Relaxed structures: SnZnO2

In SnZnO2, every O atom was replaced by S or Se. Each began in the structure of SnZnO2, and the atoms and the lattice relaxed within its symmetry.

SnZnSe2 (R-3m), relaxed in rev-vdW-DF2 (VASP):
{"group": "R-3m", "cell": {"a": 4.013, "c": 47.248}, "sites": [["Se", "6c", 0, 0, 0.1297], ["Se", "6c", 0, 0, 0.3012], ["Sn", "6c", 0, 0, 0.3975], ["Zn", "6c", 0, 0, 0.1865]]}
